Relaxed structures: Bi2SO5

One point defect at a time was put into Bi2SO5: Bi vacancy (5-fold site); O interstitial; H interstitial. The perfect cell has 32 atoms. Its lattice was held, and the atoms relaxed.

A neutral Bi vacancy (5-fold site) in Bi2SO5 (Aem2), 32-atom cell, spin-polarized, relaxed in PBE+D3(BJ):
31
Lattice="0 0 -5.5007 0 -8.1364 -2.7504 -11.2609 0 0" pbc="T T T"
O -2.212 -5.814 -7.12
O -5.624 -5.473 -6.838
O -10.37 -5.748 -6.474
O -8.436 -7.218 -6
Bi -6.837 -4.068 -5.63
Bi -1.518 -4.068 -5.571
S -9.668 -6.591 -5.371
Bi -4.479 -6.612 -5.371
S -9.668 -1.545 -5.371
Bi -4.479 -1.524 -5.371
O -3.425 -4.068 -5.025
O -9.033 -5.523 -4.381
O -9.033 -2.614 -4.381
O -5.935 -5.521 -4.221
O -5.935 -2.616 -4.221
O -5.569 -8.132 -3.934
O -5.569 -0.004 -3.934
O -0.867 -5.616 -3.703
O -0.867 -2.52 -3.703
O -2.55 -7.426 -3.463
O -2.55 -0.71 -3.463
S -1.558 -6.576 -2.758
S -1.558 -1.56 -2.758
Bi -9.866 -4.068 -2.677
Bi -6.873 -6.715 -2.64
Bi -6.873 -1.421 -2.64
O -7.868 -4.068 -2.185
O -2.212 -2.323 -1.619
O -5.624 -2.663 -1.337
O -10.37 -2.389 -0.974
O -8.436 -0.919 -0.5

A neutral O interstitial in Bi2SO5 (Aem2), 32-atom cell, relaxed in PBE+D3(BJ):
{"group": "C2", "cell": {"a": 16.273, "b": 5.501, "c": 11.261, "beta": 90.0}, "sites": [["Bi", "4c", 0.0814, 0.5023, 0.6129], ["Bi", "4c", 0.0886, 0.0081, 0.3838], ["Bi", "4c", 0.2396, 0.0058, 0.1211], ["Bi", "4c", 0.2492, 0.969, 0.6162], ["O", "2a", 0, 0.56, 0], ["O", "2b", 0, 0.245, 0.5], ["O", "2b", 0, 0.7348, 0.5], ["O", "4c", 0.0468, 0.3892, 0.237], ["O", "4c", 0.0796, 0.9217, 0.7218], ["O", "4c", 0.1334, 0.7292, 0.181], ["O", "4c", 0.145, 0.3408, 0.0712], ["O", "4c", 0.1612, 0.2459, 0.7987], ["O", "4c", 0.1627, 0.2632, 0.4989], ["O", "4c", 0.1656, 0.7572, 0.5011], ["O", "4c", 0.1674, 0.8474, 0.8984], ["O", "4c", 0.2267, 0.0925, 0.3006], ["S", "4c", 0.081, 0.5121, 0.1252], ["S", "4c", 0.1044, 0.0271, 0.8442]]}

A neutral H interstitial in Bi2SO5 (Aem2), 32-atom cell, relaxed in PBE+D3(BJ):
{"group": "C2", "cell": {"a": 16.273, "b": 5.501, "c": 11.261, "beta": 90.0}, "sites": [["Bi", "4c", 0.0829, 0.4943, 0.6089], ["Bi", "4c", 0.0887, 0.9958, 0.3828], ["Bi", "4c", 0.2385, 0.9997, 0.1115], ["Bi", "4c", 0.2488, 0.4611, 0.3815], ["H", "2a", 0, 0.5351, 0], ["O", "2b", 0, 0.2436, 0.5], ["O", "2b", 0, 0.7309, 0.5], ["O", "4c", 0.0416, 0.4013, 0.2262], ["O", "4c", 0.0775, 0.9368, 0.7145], ["O", "4c", 0.1047, 0.7713, 0.1482], ["O", "4c", 0.1426, 0.371, 0.0638], ["O", "4c", 0.1596, 0.8308, 0.892], ["O", "4c", 0.1635, 0.2476, 0.4983], ["O", "4c", 0.164, 0.2424, 0.8012], ["O", "4c", 0.1667, 0.7399, 0.4956], ["O", "4c", 0.2195, 0.0846, 0.2904], ["S", "4c", 0.0723, 0.5208, 0.1138], ["S", "4c", 0.1026, 0.0289, 0.8388]]}
